Relaxed structures from a DFT study of Si on Ta's site in Ta3N5 (Cmcm)

They can include metastable forms and reference structures, such as a clean host or a free molecule. Learned potentials proposed many of the starting structures, and made any amorphous part.

A periodic cell (N50SiTa29, charge -1), relaxed in r2SCAN:
80
Lattice="0 -10.2616 0 0 0 10.2984 -9.6807 -5.1308 0" pbc="T T T"
N -9.672 -12.136 0.557
Ta -3.875 -11.659 0.643
Ta -7.791 -11.641 0.619
Ta -5.78 -6.526 0.647
Ta -1.868 -6.513 0.63
Ta -9.67 -6.402 0.687
N -5.83 -12.241 0.811
N -7.738 -7.084 0.77
N -3.836 -7.115 0.799
N -1.924 -1.944 0.776
N -7.759 -9.776 1.229
N -3.86 -9.8 1.226
N -5.815 -4.67 1.224
N -1.915 -4.644 1.228
N -0.001 -9.662 1.293
N -7.932 -12.896 2.526
N -1.743 -7.744 2.528
Ta -5.953 -13.396 2.56
Ta -3.746 -8.266 2.559
Ta -7.739 -8.24 2.57
N -5.782 -7.592 2.577
N -9.671 -7.517 2.59
Ta -1.952 -3.111 2.571
N -3.878 -2.466 2.578
Si 0 -8.473 2.721
N -9.677 -14.89 3.937
N -7.769 -9.784 3.922
N -3.849 -9.8 3.921
N -5.808 -4.669 3.922
N -1.89 -4.653 3.923
N -9.673 -12.309 4.336
N -5.861 -12.233 4.323
N -3.81 -7.104 4.331
N -7.728 -7.101 4.393
N -1.938 -1.965 4.391
Ta -3.888 -11.662 4.498
Ta -7.795 -11.64 4.542
Ta -9.673 -6.48 4.526
Ta -5.774 -6.529 4.5
Ta -1.871 -6.516 4.534
Ta -9.674 -14.012 5.8
Ta -7.744 -8.883 5.756
Ta -3.858 -8.915 5.753
Ta -5.808 -3.784 5.753
Ta -1.922 -3.754 5.753
N -7.73 -13.425 5.931
N -9.671 -8.275 5.92
N -5.788 -8.295 5.892
N -1.931 -8.292 5.929
N -3.873 -3.163 5.89
N -3.888 -10.757 6.364
N -7.763 -10.747 6.358
N -9.677 -5.604 6.383
N -5.781 -5.625 6.364
N -1.906 -5.614 6.356
N -5.786 -12.966 7.722
N -9.67 -12.927 7.729
Ta -7.708 -12.272 7.737
Ta -3.858 -12.275 7.727
N -7.733 -7.822 7.724
N -3.871 -7.838 7.72
Ta -5.78 -7.147 7.728
Ta -1.929 -7.139 7.734
N -1.928 -2.687 7.724
Ta -9.662 -7.127 7.761
N -3.884 -10.753 9.078
N -7.689 -10.73 9.067
N -9.666 -5.587 9.127
N -5.771 -5.623 9.077
N -1.97 -5.6 9.064
N -7.716 -13.426 9.519
N -1.946 -8.293 9.519
N -9.674 -8.276 9.55
N -5.796 -8.287 9.552
N -3.866 -3.155 9.558
Ta -9.678 -13.959 9.72
Ta -7.746 -8.884 9.692
Ta -3.87 -8.905 9.691
Ta -5.801 -3.778 9.689
Ta -1.926 -3.761 9.69

A periodic cell (N50SiTa29, charge +1), relaxed in r2SCAN:
80
Lattice="0 -10.2616 0 0 0 10.2984 -9.6807 -5.1308 0" pbc="T T T"
N -0.027 -7.024 0.547
Ta -1.869 -6.419 0.488
Ta -3.907 -11.658 0.632
Ta -7.822 -11.649 0.596
Ta -9.668 -6.45 0.62
Ta -5.789 -6.507 0.593
N -1.944 -1.936 0.743
N -5.853 -12.257 0.787
N -7.731 -7.074 0.771
N -3.768 -7.087 0.972
N -9.644 -14.832 1.249
N -7.847 -9.791 1.205
N -3.914 -9.804 1.212
N -5.81 -4.675 1.221
N -1.902 -4.61 1.212
N -5.901 -7.728 2.55
Si -9.386 -13.823 2.62
N -7.871 -12.893 2.561
Ta -7.859 -8.307 2.556
Ta -4.118 -8.294 2.568
Ta -5.885 -3.148 2.558
Ta -1.979 -3.097 2.563
N -3.894 -2.429 2.563
N -0.034 -2.377 2.575
N -0.912 -7.498 3.117
N -7.769 -9.799 3.921
N -3.871 -9.802 3.934
N -5.821 -4.668 3.926
N -2.019 -4.602 3.923
N -9.491 -14.892 3.983
N -3.871 -7.099 4.234
N -5.862 -12.229 4.329
N -0.084 -7.04 4.295
N -7.74 -7.114 4.367
N -1.946 -1.942 4.393
Ta -7.794 -11.669 4.52
Ta -3.894 -11.651 4.505
Ta -9.668 -6.495 4.532
Ta -1.997 -6.441 4.542
Ta -5.837 -6.501 4.567
Ta -7.753 -8.901 5.749
Ta -3.872 -8.932 5.759
Ta -0.013 -8.904 5.827
Ta -5.826 -3.752 5.753
Ta -1.937 -3.713 5.763
N -7.76 -13.4 5.904
N -9.674 -8.253 5.902
N -5.805 -8.289 5.896
N -1.954 -8.287 5.909
N -3.891 -3.146 5.896
N -7.82 -10.754 6.347
N -3.906 -10.75 6.373
N -5.813 -5.614 6.369
N -1.911 -5.584 6.371
N -0.051 -0.475 6.39
N -5.812 -12.971 7.712
Ta -7.734 -12.263 7.719
Ta -3.883 -12.276 7.718
N -7.738 -7.832 7.73
N -3.883 -7.827 7.707
N -0.011 -7.799 7.712
Ta -5.783 -7.155 7.727
Ta -9.663 -7.125 7.746
Ta -1.954 -7.137 7.68
N -1.936 -2.686 7.723
N -1.983 -5.558 9.044
N -7.677 -10.73 9.059
N -3.885 -10.743 9.059
N -5.758 -5.621 9.08
N -0.019 -0.451 9.096
N -7.745 -13.429 9.504
N -1.97 -8.268 9.499
N -3.89 -3.134 9.542
N -5.781 -8.277 9.564
N -9.669 -8.245 9.556
Ta -7.734 -8.882 9.666
Ta -3.86 -8.931 9.685
Ta -0.026 -8.822 9.681
Ta -5.825 -3.749 9.684
Ta -1.939 -3.678 9.682

A periodic cell (N50SiTa29, charge +3), relaxed in r2SCAN:
80
Lattice="0 -10.2616 0 0 0 10.2984 -9.6807 -5.1308 0" pbc="T T T"
Ta -1.893 -6.419 0.477
Ta -7.815 -11.659 0.591
Ta -3.92 -11.66 0.626
Ta -9.665 -6.496 0.61
Ta -5.795 -6.516 0.585
N -0.059 -7.063 0.712
N -1.952 -1.955 0.733
N -5.863 -12.259 0.788
N -7.733 -7.104 0.755
N -3.776 -7.085 0.966
N -9.567 -14.885 1.25
N -7.824 -9.806 1.206
N -3.914 -9.807 1.206
N -5.811 -4.682 1.218
N -1.93 -4.616 1.216
Ta -7.857 -8.319 2.549
N -5.914 -7.735 2.545
Ta -1.983 -3.088 2.546
Si -9.222 -13.933 2.595
N -7.812 -12.918 2.624
Ta -4.13 -8.293 2.554
Ta -5.828 -3.178 2.553
N -3.887 -2.414 2.568
N -0.036 -2.365 2.58
N -0.754 -7.525 3.083
N -7.841 -9.806 3.917
N -3.81 -9.771 3.939
N -5.808 -4.659 3.942
N -1.988 -4.578 3.93
N -9.51 -14.871 4.008
N -0.198 -6.831 4.012
N -3.892 -7.075 4.217
N -5.827 -12.19 4.338
N -7.744 -7.128 4.368
N -1.942 -1.949 4.399
Ta -7.69 -11.659 4.492
Ta -3.868 -11.618 4.51
Ta -9.66 -6.533 4.503
Ta -5.843 -6.502 4.57
Ta -2.107 -6.342 4.646
N -7.808 -13.377 5.842
Ta -7.75 -8.895 5.771
Ta -3.853 -8.914 5.771
N -1.891 -8.211 5.85
Ta -5.846 -3.75 5.767
Ta -1.963 -3.642 5.786
Ta -0.019 -8.989 5.893
N -5.793 -8.297 5.881
N -9.677 -8.235 5.906
N -3.917 -3.114 5.895
N -7.788 -10.757 6.338
N -3.877 -10.728 6.381
N -5.846 -5.611 6.372
N -2.068 -5.537 6.402
N -0.045 -0.507 6.422
N -5.847 -12.976 7.707
Ta -7.765 -12.258 7.708
Ta -3.911 -12.273 7.723
N -7.73 -7.853 7.724
N -3.86 -7.828 7.688
N -0.012 -7.828 7.729
Ta -5.778 -7.161 7.725
Ta -1.946 -7.137 7.709
N -1.949 -2.689 7.725
Ta -9.663 -7.158 7.773
N -1.919 -5.562 9.037
N -7.739 -10.75 9.069
N -3.9 -10.745 9.059
N -5.773 -5.63 9.074
N -0.042 -0.46 9.099
N -7.767 -13.424 9.525
N -1.963 -8.262 9.502
N -3.908 -3.143 9.531
N -9.671 -8.261 9.558
N -5.777 -8.285 9.552
Ta -7.73 -8.893 9.671
Ta -3.86 -8.936 9.686
Ta -0.021 -8.85 9.702
Ta -5.842 -3.761 9.678
Ta -1.958 -3.675 9.682

A periodic cell (N50SiTa29, charge +2, atomic moments summing to 0.7 μB), relaxed in r2SCAN:
80
Lattice="0 -10.2616 0 0 0 10.2984 -9.6807 -5.1308 0" pbc="T T T"
Ta -1.883 -6.421 0.473
Ta -7.824 -11.654 0.591
Ta -3.917 -11.657 0.628
N -0.045 -7.054 0.628
Ta -9.667 -6.477 0.611
Ta -5.791 -6.51 0.589
N -1.949 -1.948 0.739
N -5.86 -12.257 0.785
N -7.732 -7.09 0.765
N -3.771 -7.087 0.966
N -9.608 -14.866 1.248
N -7.846 -9.799 1.208
N -3.913 -9.803 1.21
N -5.81 -4.678 1.218
N -1.912 -4.618 1.213
N -5.905 -7.726 2.548
Si -9.299 -13.882 2.603
N -7.838 -12.906 2.592
Ta -7.851 -8.312 2.552
Ta -4.126 -8.291 2.565
Ta -5.858 -3.162 2.556
Ta -1.984 -3.091 2.553
N -3.891 -2.417 2.564
N -0.034 -2.371 2.582
N -0.821 -7.512 3.138
N -7.766 -9.795 3.921
N -3.847 -9.79 3.936
N -5.811 -4.664 3.93
N -2.026 -4.59 3.925
N -9.496 -14.882 4.001
N -3.873 -7.091 4.228
N -0.128 -6.896 4.155
N -5.85 -12.217 4.335
N -7.74 -7.115 4.365
N -1.946 -1.947 4.393
Ta -7.752 -11.659 4.498
Ta -3.889 -11.637 4.507
Ta -9.662 -6.52 4.514
Ta -5.835 -6.501 4.567
Ta -2.041 -6.377 4.607
Ta -7.747 -8.899 5.759
Ta -3.863 -8.924 5.765
Ta -5.84 -3.753 5.757
Ta -1.954 -3.67 5.776
N -7.784 -13.391 5.875
Ta -0.02 -8.96 5.859
N -5.8 -8.291 5.889
N -1.927 -8.255 5.884
N -9.675 -8.235 5.898
N -3.905 -3.132 5.897
N -7.819 -10.756 6.34
N -3.893 -10.741 6.375
N -5.827 -5.614 6.37
N -1.97 -5.557 6.392
N -0.05 -0.489 6.411
N -5.83 -12.974 7.708
Ta -7.751 -12.263 7.708
Ta -3.901 -12.275 7.72
N -7.734 -7.844 7.727
N -3.875 -7.825 7.696
N -0.012 -7.816 7.718
Ta -5.781 -7.157 7.726
Ta -1.953 -7.143 7.694
N -1.944 -2.691 7.722
Ta -9.661 -7.143 7.761
N -1.957 -5.558 9.037
N -7.705 -10.741 9.063
N -3.893 -10.745 9.057
N -5.768 -5.624 9.078
N -0.03 -0.459 9.096
N -7.759 -13.427 9.511
N -1.967 -8.269 9.496
N -3.9 -3.138 9.536
N -9.671 -8.255 9.556
N -5.779 -8.282 9.558
Ta -7.73 -8.89 9.671
Ta -3.861 -8.937 9.687
Ta -0.025 -8.838 9.692
Ta -5.836 -3.753 9.681
Ta -1.95 -3.675 9.68

A periodic cell (N50SiTa29, charge -1), relaxed in r2SCAN:
80
Lattice="0 -10.2616 0 0 0 10.2984 -9.6807 -5.1308 0" pbc="T T T"
Ta -7.742 -11.633 0.631
Ta -3.876 -11.637 0.599
Ta -9.678 -6.492 0.627
Ta -5.796 -6.511 0.601
Ta -1.928 -6.504 0.631
N -5.804 -12.237 0.756
N -7.741 -7.103 0.756
N -3.875 -7.109 0.753
N 0.001 -7.091 0.765
N -1.941 -1.972 0.757
N -7.738 -9.771 1.223
N -3.878 -9.787 1.216
N -5.806 -4.656 1.214
N -1.945 -4.641 1.223
N -0.002 -9.794 1.273
N -7.731 -12.71 2.554
Ta -3.873 -8.261 2.581
Ta -0.012 -8.253 2.616
Ta -7.743 -8.237 2.581
N -5.798 -7.56 2.576
N -1.953 -7.584 2.555
Ta -5.83 -3.13 2.585
Ta -1.959 -3.107 2.586
N -3.886 -2.429 2.579
N -0.001 -2.413 2.596
N -7.698 -9.762 3.925
N -3.854 -9.796 3.922
N -5.823 -4.665 3.921
N -1.978 -4.631 3.925
N -9.677 -14.809 4.07
N 0 -6.913 4.217
N -5.843 -12.266 4.418
N -7.729 -7.088 4.387
N -3.839 -7.133 4.412
N -1.949 -1.958 4.391
Ta -7.793 -11.622 4.53
Ta -3.894 -11.647 4.534
Ta -9.676 -6.477 4.527
Ta -5.78 -6.513 4.537
Ta -1.884 -6.491 4.534
Si -9.678 -14.192 5.767
Ta -7.718 -8.88 5.766
Ta -3.741 -8.891 5.768
Ta -5.939 -3.761 5.772
Ta -1.96 -3.749 5.77
N -7.963 -13.486 5.888
N -1.713 -8.353 5.885
N -5.762 -8.323 5.909
N -9.676 -8.234 5.877
N -3.912 -3.194 5.907
N -7.762 -10.744 6.37
N -3.828 -10.75 6.369
N -9.679 -5.561 6.394
N -5.846 -5.62 6.371
N -1.914 -5.614 6.371
N -5.863 -12.972 7.67
Ta -7.798 -12.281 7.729
Ta -3.881 -12.302 7.694
N -7.735 -7.815 7.71
N -3.814 -7.849 7.681
Ta -5.782 -7.172 7.699
Ta -1.864 -7.152 7.732
Ta -9.673 -7.078 7.679
N -1.939 -2.677 7.704
N -9.678 -12.966 7.827
N -3.889 -10.754 9.059
N -7.771 -10.743 9.075
N -9.677 -5.604 9.099
N -5.788 -5.622 9.06
N -1.912 -5.613 9.075
N -5.8 -8.297 9.512
N -3.879 -3.167 9.507
N -0.001 -3.156 9.521
N -7.733 -13.423 9.562
N -1.942 -8.295 9.564
Ta -7.763 -8.887 9.67
Ta -3.868 -8.902 9.674
Ta -0.001 -8.877 9.693
Ta -5.818 -3.772 9.679
Ta -1.927 -3.759 9.675

A periodic cell (N50SiTa29, charge +1), relaxed in r2SCAN:
80
Lattice="0 -10.2616 0 0 0 10.2984 -9.6807 -5.1308 0" pbc="T T T"
Ta -7.727 -11.632 0.613
Ta -3.861 -11.622 0.633
Ta -9.674 -6.573 0.629
Ta -5.809 -6.497 0.629
Ta -1.938 -6.504 0.615
N -9.678 -12.369 0.688
N -5.811 -12.221 0.765
N -7.73 -7.113 0.789
N -3.865 -7.093 0.766
N -1.949 -1.988 0.784
N -7.758 -9.789 1.216
N -3.86 -9.765 1.238
N -1.914 -4.658 1.214
N -5.821 -4.636 1.236
N -0.01 -9.985 1.696
N -0.002 -2.558 2.548
N -7.77 -12.593 2.596
Ta -7.762 -8.277 2.592
Ta -3.869 -8.225 2.589
Ta -0.005 -8.178 2.594
N -5.78 -7.581 2.595
N -1.909 -7.455 2.593
Ta -5.825 -3.097 2.591
Ta -1.929 -3.145 2.589
N -3.902 -2.442 2.597
N 0 -10.075 3.154
N -7.839 -9.81 3.946
N -3.836 -9.771 3.929
N -1.839 -4.677 3.945
N -5.837 -4.639 3.931
N -5.839 -12.225 4.433
N -7.737 -7.093 4.359
N -3.842 -7.096 4.427
N -1.939 -1.966 4.366
Ta -3.857 -11.632 4.523
Ta -5.815 -6.498 4.535
Ta -9.674 -6.422 4.522
Ta -7.75 -11.675 4.579
N -0.004 -7.461 4.6
Ta -1.929 -6.541 4.575
Ta -7.754 -8.865 5.757
Ta -3.821 -8.895 5.773
Ta -5.852 -3.76 5.777
Ta -1.927 -3.732 5.754
N -5.819 -8.291 5.918
N -9.675 -8.12 5.886
N -3.854 -3.168 5.913
N -7.794 -13.474 5.997
Si 0.001 -8.657 6.035
N -1.885 -8.344 6.001
N -9.679 -5.324 6.162
N -7.74 -10.718 6.39
N -3.859 -10.739 6.372
N -5.816 -5.607 6.377
N -1.943 -5.588 6.386
N -5.769 -12.905 7.711
Ta -7.625 -12.24 7.716
Ta -3.821 -12.248 7.712
N 0.001 -7.856 7.669
N -3.906 -7.785 7.723
N -7.789 -7.75 7.721
Ta -5.841 -7.122 7.712
Ta -2.042 -7.113 7.716
Ta -9.671 -6.965 7.682
N -1.883 -2.609 7.716
N -7.772 -10.724 9.077
N -3.868 -10.735 9.09
N -5.799 -5.605 9.09
N -1.911 -5.593 9.075
N 0 -0.386 9.184
N -7.712 -13.416 9.51
Ta 0.001 -8.727 9.455
N -5.825 -8.288 9.529
N -1.961 -8.28 9.511
N -9.679 -8.197 9.511
N -3.854 -3.159 9.524
Ta -7.758 -8.875 9.68
Ta -3.895 -8.886 9.695
Ta -5.787 -3.76 9.698
Ta -1.93 -3.745 9.681

A periodic cell (N50SiTa29, charge +3), relaxed in r2SCAN:
80
Lattice="0 -10.2616 0 0 0 10.2984 -9.6807 -5.1308 0" pbc="T T T"
Ta -7.713 -11.648 0.616
Ta -3.884 -11.635 0.628
Ta -5.791 -6.51 0.632
Ta -1.957 -6.518 0.62
N -9.678 -12.256 0.735
Ta -9.677 -6.515 0.665
N -5.816 -12.255 0.773
N -7.744 -7.116 0.768
N -3.862 -7.123 0.77
N -1.939 -1.984 0.771
N -7.687 -9.809 1.243
N -3.836 -9.793 1.238
N -0.003 -9.781 1.226
N -5.84 -4.663 1.237
N -1.996 -4.675 1.242
Ta -0.004 -8.185 2.481
N 0 -2.499 2.538
N -7.772 -12.679 2.597
Ta -7.668 -8.299 2.559
Ta -3.859 -8.267 2.59
N -5.776 -7.605 2.578
N -1.908 -7.537 2.591
Ta -2.026 -3.167 2.558
Ta -5.84 -3.143 2.593
N -3.907 -2.475 2.588
N -9.677 -15.058 3.906
N -3.842 -9.789 3.94
N -5.853 -4.661 3.942
N -7.776 -9.781 3.952
N -1.886 -4.646 3.952
N -5.832 -12.242 4.414
N -7.715 -7.115 4.367
N -3.848 -7.111 4.404
Ta -9.679 -6.797 4.377
N -1.962 -1.976 4.374
Ta -3.893 -11.642 4.549
N -0.002 -7.236 4.499
Ta -1.946 -6.493 4.546
Ta -7.727 -11.628 4.553
Ta -5.782 -6.512 4.561
N -9.676 -15.079 5.185
Ta -7.707 -8.881 5.8
Ta -3.794 -8.904 5.781
Ta -5.886 -3.77 5.783
Ta -1.977 -3.751 5.801
N -5.787 -8.304 5.926
Si -0.003 -8.307 5.939
N -3.887 -3.18 5.92
N -7.818 -13.431 5.951
N -1.862 -8.303 5.952
N -9.674 -8.125 5.963
N -3.843 -10.756 6.383
N -7.742 -10.728 6.392
N -5.827 -5.626 6.387
N -1.958 -5.598 6.389
N 0 -7.838 7.644
N -5.81 -12.959 7.719
Ta -7.675 -12.258 7.743
Ta -3.874 -12.282 7.727
N -3.865 -7.83 7.731
Ta -5.791 -7.154 7.731
Ta -1.992 -7.126 7.745
N -7.723 -7.853 7.771
N -1.951 -2.71 7.761
Ta -9.675 -7.307 7.951
N -9.68 -5.65 8.997
N -3.874 -10.763 9.092
N -7.702 -10.748 9.093
N -5.808 -5.633 9.093
N -1.969 -5.614 9.093
N -7.763 -13.427 9.522
N -1.913 -8.294 9.527
N -3.906 -3.18 9.549
Ta -0.001 -8.897 9.623
N -9.68 -8.364 9.573
N -5.771 -8.31 9.558
Ta -7.659 -8.911 9.704
Ta -3.85 -8.914 9.695
Ta -5.831 -3.787 9.697
Ta -2.023 -3.78 9.708

A periodic cell (N50SiTa29, atomic moments summing to 0.7 μB), relaxed in r2SCAN:
80
Lattice="0 -10.2616 0 0 0 10.2984 -9.6807 -5.1308 0" pbc="T T T"
Ta -7.732 -11.628 0.628
Ta -3.877 -11.633 0.602
Ta -9.677 -6.494 0.611
Ta -5.796 -6.507 0.604
Ta -1.936 -6.5 0.627
N -9.68 -12.216 0.763
N -5.802 -12.234 0.765
N -7.741 -7.095 0.763
N -3.875 -7.109 0.759
N -1.94 -1.967 0.761
N -7.733 -9.765 1.223
N -3.875 -9.787 1.216
N -5.806 -4.654 1.216
N -1.957 -4.637 1.224
N -0.005 -9.787 1.259
N -7.742 -12.697 2.562
Ta -3.866 -8.262 2.578
Ta -0.007 -8.256 2.584
Ta -7.734 -8.237 2.574
N -5.793 -7.569 2.58
N -1.944 -7.56 2.56
Ta -5.83 -3.13 2.581
Ta -1.953 -3.108 2.572
N -3.889 -2.437 2.585
N -0.001 -2.406 2.595
N -7.736 -9.771 3.919
N -3.833 -9.799 3.923
N -5.829 -4.666 3.923
N -1.905 -4.636 3.92
N -9.677 -14.849 4.011
N -0.003 -7.006 4.293
N -5.85 -12.274 4.427
N -7.725 -7.103 4.391
N -3.836 -7.14 4.417
N -1.955 -1.976 4.394
Ta -3.893 -11.652 4.525
Ta -7.79 -11.619 4.524
Ta -9.678 -6.504 4.512
Ta -5.78 -6.512 4.533
Ta -1.895 -6.487 4.52
Si -9.68 -14.204 5.673
Ta -7.721 -8.883 5.78
Ta -3.754 -8.902 5.777
Ta -5.945 -3.765 5.781
Ta -1.961 -3.751 5.786
N -7.98 -13.508 5.916
N -1.684 -8.363 5.912
N -5.758 -8.337 5.909
N -9.676 -8.242 5.884
N -3.911 -3.2 5.904
N -3.841 -10.756 6.37
N -7.75 -10.75 6.367
N -5.843 -5.627 6.369
N -1.972 -5.622 6.366
N -0.011 -0.422 6.373
N -5.855 -12.985 7.673
Ta -7.8 -12.274 7.736
Ta -3.892 -12.302 7.697
N -3.821 -7.863 7.682
N -7.734 -7.813 7.702
Ta -5.78 -7.171 7.703
Ta -9.675 -7.059 7.674
Ta -1.869 -7.143 7.736
N -1.937 -2.678 7.699
N -9.677 -12.855 7.908
N -3.894 -10.754 9.061
N -7.753 -10.732 9.08
N -9.673 -5.585 9.088
N -5.783 -5.621 9.061
N -1.911 -5.601 9.079
N -9.678 -8.265 9.522
N -5.802 -8.288 9.516
N -3.875 -3.164 9.511
N -7.724 -13.416 9.568
N -1.951 -8.29 9.566
Ta -7.759 -8.877 9.667
Ta -3.871 -8.899 9.667
Ta -0.001 -8.849 9.686
Ta -5.812 -3.771 9.673
Ta -1.928 -3.747 9.67

A periodic cell (N50SiTa29, charge +2, atomic moments summing to 0.7 μB), relaxed in r2SCAN:
80
Lattice="0 -10.2616 0 0 0 10.2984 -9.6807 -5.1308 0" pbc="T T T"
Ta -7.736 -11.657 0.629
Ta -3.887 -11.638 0.631
Ta -5.787 -6.513 0.634
Ta -1.933 -6.526 0.63
N -9.679 -12.28 0.742
Ta -9.676 -6.52 0.668
N -5.822 -12.257 0.771
N -7.738 -7.116 0.763
N -3.855 -7.123 0.77
N -1.944 -1.983 0.765
N -7.701 -9.81 1.244
N -3.84 -9.793 1.241
N -0.001 -9.791 1.206
N -5.838 -4.664 1.24
N -1.981 -4.676 1.242
N -0.001 -2.474 2.527
N -7.774 -12.669 2.596
Ta -7.683 -8.29 2.559
Ta -3.855 -8.262 2.59
Ta -0.006 -8.24 2.552
N -5.777 -7.605 2.575
N -1.906 -7.527 2.594
Ta -2.012 -3.157 2.559
Ta -5.845 -3.136 2.593
N -3.906 -2.471 2.581
N 0.001 -9.904 3.858
N -7.793 -9.785 3.947
N -3.838 -9.787 3.94
N -5.847 -4.658 3.942
N -1.876 -4.65 3.946
N -5.826 -12.233 4.41
N -7.716 -7.134 4.357
N -3.855 -7.101 4.403
Ta -9.677 -6.715 4.382
N -1.961 -1.999 4.363
Ta -3.88 -11.642 4.548
N -0.003 -7.248 4.517
Ta -7.729 -11.63 4.564
Ta -5.794 -6.509 4.558
Ta -1.947 -6.495 4.555
N -0.003 -9.988 5.218
Ta -7.718 -8.87 5.786
Ta -3.794 -8.899 5.778
Ta -5.885 -3.765 5.783
Ta -1.964 -3.739 5.786
Si -0.003 -8.368 5.931
N -5.792 -8.302 5.924
N -3.882 -3.177 5.919
N -7.8 -13.41 5.951
N -1.881 -8.278 5.954
N -9.674 -8.097 5.961
N -3.835 -10.754 6.382
N -7.748 -10.716 6.396
N -5.838 -5.624 6.387
N -1.945 -5.585 6.393
N 0.001 -7.855 7.633
N -5.807 -12.957 7.723
Ta -7.683 -12.264 7.736
Ta -3.871 -12.283 7.728
N -3.868 -7.825 7.736
Ta -5.793 -7.155 7.732
Ta -1.984 -7.131 7.735
N -7.721 -7.855 7.774
N -1.952 -2.71 7.764
Ta -9.675 -7.302 7.946
N -9.68 -5.65 8.984
N -7.714 -10.752 9.093
N -3.876 -10.763 9.092
N -5.805 -5.633 9.093
N -1.957 -5.618 9.093
N -7.761 -13.43 9.519
N -1.915 -8.297 9.523
Ta -0.001 -8.899 9.639
N -9.679 -8.365 9.572
N -5.772 -8.314 9.56
N -3.905 -3.183 9.55
Ta -7.663 -8.922 9.702
Ta -3.849 -8.913 9.696
Ta -5.832 -3.786 9.699
Ta -2.019 -3.79 9.708

A periodic cell (N50SiTa29, charge +3), relaxed in r2SCAN:
80
Lattice="0 -10.2616 0 0 0 10.2984 -9.6807 -5.1308 0" pbc="T T T"
Ta -7.748 -11.593 0.63
Ta -3.892 -11.637 0.62
Ta -9.661 -6.527 0.623
Ta -5.801 -6.489 0.624
Ta -1.972 -6.476 0.682
N -5.829 -12.228 0.768
N -7.732 -7.112 0.778
N -3.89 -7.085 0.778
N -0.013 -7.077 0.751
N -1.942 -1.963 0.758
N -7.738 -9.761 1.235
N -3.871 -9.774 1.22
N -5.837 -4.636 1.229
N -1.937 -4.614 1.235
N -9.63 -14.922 1.264
Ta -0.012 -8.252 2.463
N -1.961 -7.52 2.543
N -7.778 -12.681 2.6
Ta -3.893 -8.278 2.595
Ta -7.774 -8.244 2.604
N -5.807 -7.578 2.608
Ta -5.837 -3.103 2.576
Ta -1.961 -3.068 2.582
N -3.899 -2.41 2.589
N -0.016 -2.357 2.603
N -7.889 -9.826 3.927
N -3.907 -9.801 3.916
N -5.782 -4.653 3.923
N -1.96 -4.629 3.892
N -0.39 -9.623 4.024
N -5.858 -12.254 4.446
N -7.765 -7.076 4.396
Ta -1.964 -6.435 4.41
N -1.962 -2.018 4.438
Ta -3.888 -11.635 4.546
N -0.097 -7.309 4.455
N -3.835 -7.177 4.492
Ta -5.836 -6.486 4.494
Ta -7.777 -11.704 4.56
Ta -0.041 -1.296 4.552
N -0.654 -8.574 4.988
Ta -7.854 -8.928 5.748
Ta -4.085 -8.879 5.765
Ta -5.812 -3.791 5.79
Ta -1.96 -3.758 5.808
N -5.889 -8.417 5.909
N -3.875 -3.194 5.936
N -0.039 -3.052 5.883
N -7.769 -13.5 5.981
N -1.874 -5.727 6.29
Si -9.317 -14.146 6.371
N -7.844 -10.765 6.374
N -3.835 -10.741 6.373
N -5.831 -5.658 6.351
N -9.54 -5.561 6.405
N -3.756 -7.805 7.546
N -5.805 -12.897 7.724
Ta -3.85 -12.247 7.723
N -0.068 -7.933 7.674
N -7.737 -7.811 7.718
Ta -9.66 -7.1 7.723
Ta -5.815 -7.13 7.748
N -1.924 -2.71 7.723
Ta -7.678 -12.236 7.769
Ta -1.924 -6.994 7.845
N -7.734 -10.72 9.085
N -3.845 -10.733 9.081
N -5.802 -5.608 9.072
N -1.943 -5.568 9.094
N -0.04 -0.463 9.096
N -7.769 -13.421 9.515
N -5.767 -8.278 9.499
N -3.885 -3.148 9.545
N -9.666 -8.259 9.55
N -1.943 -8.255 9.577
Ta -7.731 -8.857 9.684
Ta -3.846 -8.903 9.716
Ta -0.02 -8.889 9.703
Ta -5.822 -3.747 9.697
Ta -1.944 -3.687 9.718

A periodic cell (N50SiTa29, charge -1), relaxed in r2SCAN:
80
Lattice="0 -10.2616 0 0 0 10.2984 -9.6807 -5.1308 0" pbc="T T T"
Ta -3.882 -11.636 0.634
Ta -5.802 -6.507 0.639
Ta -7.74 -11.628 0.665
Ta -1.939 -6.498 0.662
Ta -0.003 -1.358 0.651
N -5.807 -12.234 0.798
N -7.747 -7.096 0.797
N -3.882 -7.107 0.794
N -0.005 -7.078 0.797
N -1.946 -1.965 0.798
N -7.74 -9.765 1.261
N -3.885 -9.787 1.253
N -0.009 -9.787 1.297
N -5.81 -4.655 1.252
N -1.952 -4.637 1.26
N -7.738 -12.703 2.587
Ta -3.875 -8.262 2.617
Ta -7.747 -8.237 2.615
Ta -0.02 -8.247 2.63
N -5.8 -7.562 2.616
N -1.957 -7.58 2.587
Ta -5.838 -3.131 2.62
Ta -1.965 -3.108 2.618
N -3.894 -2.433 2.619
N -0.007 -2.416 2.632
N -7.72 -9.766 3.96
N -3.854 -9.798 3.962
N -5.839 -4.666 3.96
N -1.966 -4.636 3.959
N -0.003 -9.706 4.059
N -0.006 -6.948 4.268
N -7.73 -7.097 4.427
N -1.96 -1.966 4.428
N -5.855 -12.272 4.46
N -3.838 -7.138 4.453
Ta -3.904 -11.651 4.569
Ta -7.803 -11.622 4.564
Ta -5.783 -6.515 4.573
Ta -1.886 -6.491 4.569
Ta -0.001 -1.372 4.554
Si -0.005 -9.089 5.719
Ta -7.722 -8.879 5.806
Ta -3.749 -8.895 5.811
Ta -5.954 -3.763 5.816
Ta -1.971 -3.75 5.807
N -7.997 -13.497 5.945
N -1.691 -8.36 5.946
N -5.762 -8.331 5.944
N -3.923 -3.198 5.941
N -0.003 -3.11 5.913
N -3.836 -10.752 6.406
N -7.752 -10.744 6.403
N -5.848 -5.623 6.407
N -1.939 -5.615 6.404
N -0.006 -0.433 6.41
N -5.863 -12.985 7.709
Ta -3.889 -12.302 7.732
N -3.826 -7.857 7.717
N -7.741 -7.811 7.741
Ta -5.785 -7.171 7.737
Ta -9.678 -7.068 7.71
N -1.944 -2.674 7.737
Ta -7.806 -12.268 7.768
Ta -1.866 -7.146 7.769
N 0 -7.718 7.953
N -3.901 -10.753 9.095
N -7.753 -10.733 9.114
N -9.678 -5.591 9.127
N -5.788 -5.621 9.097
N -1.939 -5.604 9.114
N -5.808 -8.29 9.55
N -3.882 -3.159 9.549
N -7.729 -13.42 9.608
N -1.957 -8.297 9.602
N -0.006 -3.145 9.559
Ta -7.767 -8.882 9.707
Ta -3.877 -8.902 9.71
Ta -0.007 -8.857 9.727
Ta -5.821 -3.771 9.711
Ta -1.933 -3.753 9.71
